Relaxed structures: Bi2Ge3O9

In Bi2Ge3O9, one O atom in 18 (next to 1 Ge) was replaced by As or Br. All runs used one cell of 28 atoms, in which the atoms and the lattice relaxed.

Bi2Ge3O9 (P63/m), relaxed in HISS:
{"group": "P6_3/m", "cell": {"a": 7.013, "c": 9.904}, "sites": [["Bi", "4f", "1/3", "2/3", 0.0208], ["Ge", "6h", 0.0732, 0.7835, 0.75], ["O", "6h", 0.0644, 0.804, 0.25], ["O", "12i", 0.084, 0.6555, 0.6045]]}

As substituting for O (next to 1 Ge) in Bi2Ge3O9 (P63/m), 1 in 18, spin-polarized, relaxed in HSE06:
28
Lattice="7.1753 -0.0374 -0.1937 -3.6205 6.2416 0.3025 -0.2779 0.3398 10.4862" pbc="T T T"
Bi 0.014 4.164 0.288
O 2.628 3.727 0.97
O 2.755 0.592 1.064
O 5.268 2.159 1.109
Ge 1.792 0.432 2.484
Ge 5.901 1.276 2.456
Ge 3.053 4.418 2.507
O 0.469 1.575 2.551
O -2.459 5.022 2.743
O 1.951 5.788 2.714
O 2.671 3.294 3.761
O 2.786 0.412 3.935
O 5.438 1.964 3.995
Bi 3.656 1.974 5.082
Bi 0.064 4.352 5.293
As -2.533 4.904 5.997
O 0.722 5.967 6.564
O 0.713 2.915 6.678
O 5.717 1.539 7.799
Ge 0.215 2.12 8.133
Ge 1.47 6.121 8.147
O 1.294 0.751 8.344
Ge -2.671 5.294 8.329
O 2.762 4.981 8.415
O 0.368 6.064 9.479
O 0.602 3.02 9.565
O -2.023 4.296 9.596
Bi 3.254 2.496 10.333

As substituting for O (next to 1 Ge) in Bi2Ge3O9 (P63/m), 1 in 18, spin-polarized, relaxed in PBEsol:
28
Lattice="7.0284 -0.058 -0.1695 -3.5657 6.1029 0.2444 -0.2435 0.2622 10.2956" pbc="T T T"
Bi -0.008 4.1 0.359
O 2.708 0.448 0.977
O 2.465 3.573 0.98
O 5.132 2.159 1.111
Ge 1.785 0.41 2.445
Ge 5.75 1.256 2.461
O 0.479 1.59 2.484
Ge 2.943 4.251 2.514
O -2.397 4.837 2.713
O 1.816 5.627 2.698
O 2.521 3.213 3.847
O 2.827 0.365 3.871
O 5.397 1.988 4.031
Bi 0.01 4.079 4.982
Bi 3.594 1.894 5.197
As -2.53 4.879 5.74
O 0.854 2.706 6.387
O 0.606 5.722 6.388
O 5.612 1.456 7.525
Ge 0.274 2.033 7.895
Ge 1.429 5.878 7.945
Ge -2.562 5.086 8.089
O 2.711 4.719 8.237
O 1.355 0.681 8.27
O 0.68 2.983 9.3
O -1.966 4.056 9.373
O 0.398 5.973 9.351
Bi 3.188 2.335 10.017

As substituting for O (next to 1 Ge) in Bi2Ge3O9 (P63/m), 1 in 18, spin-polarized, relaxed in r2SCAN:
28
Lattice="7.0862 -0.0447 -0.1818 -3.5832 6.1614 0.2544 -0.2629 0.271 10.2961" pbc="T T T"
Bi 0.008 4.144 0.349
O 2.71 0.512 0.967
O 2.547 3.634 0.951
O 5.18 2.136 1.099
Ge 1.793 0.42 2.424
Ge 5.814 1.256 2.445
O 0.477 1.574 2.506
Ge 3.009 4.315 2.48
O -2.406 4.916 2.676
O 1.896 5.688 2.677
O 2.843 0.388 3.833
O 2.611 3.239 3.774
O 5.418 1.976 3.998
Bi 0.014 4.164 5.03
Bi 3.617 1.906 5.119
As -2.533 4.92 5.803
O 0.765 2.772 6.441
O 0.674 5.792 6.374
O 5.636 1.468 7.588
Ge 0.226 2.056 7.931
Ge 1.438 5.954 7.949
Ge -2.614 5.164 8.142
O 1.307 0.702 8.248
O 2.726 4.818 8.251
O 0.623 2.993 9.333
O 0.367 5.984 9.314
O -2.001 4.16 9.423
Bi 3.218 2.38 10.036

As substituting for O (next to 1 Ge) in Bi2Ge3O9 (P63/m), 1 in 18, spin-polarized, relaxed in r2SCAN+D3(BJ)-ATM:
28
Lattice="7.0444 -0.0449 -0.1695 -3.5623 6.1237 0.2395 -0.2455 0.2568 10.2164" pbc="T T T"
Bi 0.009 4.123 0.372
O 2.691 0.497 0.947
O 2.522 3.603 0.942
O 5.137 2.129 1.103
Ge 1.787 0.422 2.41
Ge 5.769 1.25 2.448
O 0.472 1.574 2.491
Ge 2.992 4.277 2.468
O -2.384 4.877 2.649
O 1.875 5.646 2.666
O 2.845 0.387 3.808
O 2.585 3.212 3.767
O 5.391 1.971 4.003
Bi 0.017 4.113 4.941
Bi 3.587 1.89 5.132
As -2.515 4.896 5.731
O 0.667 5.734 6.314
O 0.795 2.731 6.354
O 5.616 1.451 7.517
Ge 0.246 2.04 7.851
Ge 1.442 5.899 7.88
Ge -2.57 5.119 8.064
O 1.329 0.693 8.19
O 2.73 4.766 8.187
O 0.642 2.984 9.245
O -1.967 4.116 9.345
O 0.388 5.951 9.256
Bi 3.216 2.347 9.927

As substituting for O (next to 1 Ge) in Bi2Ge3O9 (P63/m), 1 in 18, spin-polarized, relaxed in HISS:
28
Lattice="7.1335 -0.0324 -0.1846 -3.5952 6.2058 0.2919 -0.2657 0.3312 10.381" pbc="T T T"
Bi 0.02 4.144 0.311
O 2.632 3.701 0.948
O 2.732 0.611 1.045
O 5.221 2.136 1.103
Ge 5.86 1.27 2.443
Ge 1.786 0.436 2.457
O 0.458 1.554 2.534
Ge 3.046 4.389 2.474
O -2.443 5.004 2.701
O 1.96 5.755 2.683
O 2.678 3.264 3.713
O 2.776 0.423 3.893
O 5.387 1.943 3.969
Bi 3.622 1.962 5.053
Bi 0.081 4.331 5.213
As -2.49 4.855 5.941
O 0.736 5.913 6.494
O 0.697 2.908 6.605
O 5.699 1.518 7.736
Ge 0.22 2.112 8.051
Ge 1.472 6.079 8.066
O 1.287 0.749 8.248
Ge -2.633 5.262 8.25
O 2.769 4.962 8.329
O 0.381 6.008 9.389
O 0.593 3.011 9.47
O -1.987 4.287 9.514
Bi 3.254 2.476 10.204

Br substituting for O (next to 1 Ge) in Bi2Ge3O9 (P63/m), 1 in 18, spin-polarized, relaxed in HSE06:
28
Lattice="7.2101 -0.141 0.0423 -3.7209 6.3094 0.1668 0.0647 0.3176 10.4168" pbc="T T T"
Bi -0.164 4.381 0.242
O 5.545 1.84 1.05
O 2.909 0.346 1.075
O 2.694 3.249 1.338
Ge 1.909 0.284 2.501
Ge 6.04 1.059 2.524
O 0.578 1.421 2.567
O -2.448 4.946 2.627
Ge 3.107 4.251 2.671
O 1.982 5.629 2.699
O 2.927 0.357 3.899
O 5.431 1.869 3.932
O 2.687 3.44 4.18
Bi 0.573 4.18 5.093
Bi 3.76 1.784 5.194
Br -2.062 4.443 6.11
O 1.064 2.61 6.377
O 1.039 5.769 6.435
O 5.924 1.465 7.708
Ge 0.312 2.3 7.936
Ge 1.643 6.089 8.06
O 2.982 5.078 8.52
Ge -2.496 5.708 8.583
O 0.337 3.776 8.803
O 1.253 1.153 8.879
O 0.515 6.32 9.384
O -2.086 4.733 10.008
Bi 3.799 2.327 10.368

Br substituting for O (next to 1 Ge) in Bi2Ge3O9 (P63/m), 1 in 18, spin-polarized, relaxed in PBEsol:
28
Lattice="7.0732 -0.2048 -0.0865 -3.7138 6.0874 0.2096 -0.1245 0.267 10.3476" pbc="T T T"
Bi -0.14 4.225 0.345
O 2.822 0.241 0.976
O 5.382 1.849 1.043
O 2.428 3.094 1.181
Ge 1.878 0.247 2.457
Ge 5.859 1.003 2.495
O 0.56 1.405 2.639
Ge 2.909 3.981 2.59
O 1.751 5.355 2.636
O -2.479 4.676 2.669
O 3.036 0.236 3.758
O 5.429 1.814 4
O 2.477 3.174 4.096
Bi 0.337 3.827 4.82
Bi 3.698 1.582 5.273
Br -2.239 4.452 6.06
O 0.909 2.357 6.233
O 0.795 5.466 6.255
O 5.564 1.296 7.498
Ge 0.098 2.225 7.793
Ge 1.292 5.59 7.968
O 2.74 4.693 8.396
Ge -2.622 5.509 8.535
O 0.185 3.811 8.552
O 1.039 1.184 8.893
O 0.331 6.115 9.382
O -2.244 4.464 9.942
Bi 3.494 2.225 10.105

Br substituting for O (next to 1 Ge) in Bi2Ge3O9 (P63/m), 1 in 18, spin-polarized, relaxed in r2SCAN:
28
Lattice="7.1291 -0.1611 -0.0165 -3.6999 6.2202 0.19 -0.0213 0.3049 10.2695" pbc="T T T"
Bi -0.14 4.305 0.313
O 2.873 0.319 1.005
O 5.473 1.842 1.01
O 2.575 3.201 1.23
Ge 1.898 0.277 2.448
Ge 5.948 1.047 2.486
O 0.577 1.422 2.584
Ge 3.03 4.147 2.594
O -2.436 4.842 2.613
O 1.897 5.528 2.658
O 2.985 0.299 3.797
O 5.412 1.874 3.924
O 2.586 3.319 4.084
Bi 0.462 4.026 4.886
Bi 3.714 1.703 5.196
Br -2.162 4.478 6.015
O 0.992 2.502 6.243
O 0.944 5.638 6.265
O 5.742 1.411 7.516
Ge 0.212 2.276 7.804
Ge 1.504 5.915 7.919
O 2.867 4.942 8.397
Ge -2.537 5.645 8.499
O 0.252 3.792 8.617
O 1.131 1.172 8.831
O 0.414 6.238 9.263
O -2.159 4.636 9.911
Bi 3.658 2.3 10.093

Br substituting for O (next to 1 Ge) in Bi2Ge3O9 (P63/m), 1 in 18, spin-polarized, relaxed in r2SCAN+D3(BJ)-ATM:
28
Lattice="7.0801 -0.1695 -0.0334 -3.6834 6.1681 0.194 -0.0463 0.2959 10.2074" pbc="T T T"
Bi -0.128 4.263 0.341
O 2.853 0.31 0.985
O 5.423 1.84 1.005
O 2.522 3.176 1.182
Ge 1.887 0.275 2.43
Ge 5.89 1.038 2.475
O 0.569 1.419 2.586
Ge 2.99 4.091 2.562
O -2.427 4.788 2.602
O 1.855 5.47 2.637
O 2.991 0.282 3.762
O 5.384 1.86 3.927
O 2.541 3.26 4.044
Bi 0.417 3.956 4.809
Bi 3.679 1.668 5.199
Br -2.196 4.479 5.966
O 0.966 2.455 6.187
O 0.906 5.566 6.203
O 5.667 1.38 7.447
Ge 0.184 2.258 7.747
Ge 1.453 5.816 7.864
O 2.835 4.869 8.329
O 0.239 3.786 8.543
Ge -2.525 5.6 8.45
O 1.097 1.174 8.801
O 0.398 6.184 9.226
O -2.165 4.582 9.857
Bi 3.602 2.278 9.985

Br substituting for O (next to 1 Ge) in Bi2Ge3O9 (P63/m), 1 in 18, spin-polarized, relaxed in HISS:
28
Lattice="7.1588 -0.1391 0.0407 -3.6933 6.2863 0.1784 0.0629 0.3373 10.3232" pbc="T T T"
Bi -0.157 4.361 0.284
O 5.48 1.835 1.044
O 2.884 0.373 1.063
O 2.694 3.246 1.313
Ge 1.894 0.297 2.477
Ge 5.983 1.058 2.502
O 0.561 1.411 2.543
Ge 3.093 4.235 2.644
O -2.431 4.948 2.61
O 1.984 5.611 2.677
O 2.897 0.379 3.868
O 5.363 1.843 3.903
O 2.676 3.419 4.134
Bi 0.555 4.198 5.035
Bi 3.713 1.79 5.168
Br -2.048 4.427 6.04
O 1.036 2.651 6.326
O 1.03 5.74 6.399
O 5.888 1.468 7.648
Ge 0.308 2.315 7.874
Ge 1.636 6.083 8.002
O 2.986 5.098 8.442
Ge -2.454 5.706 8.523
O 1.259 1.16 8.772
O 0.335 3.749 8.784
O 0.523 6.29 9.323
O -2.055 4.748 9.94
Bi 3.764 2.342 10.251
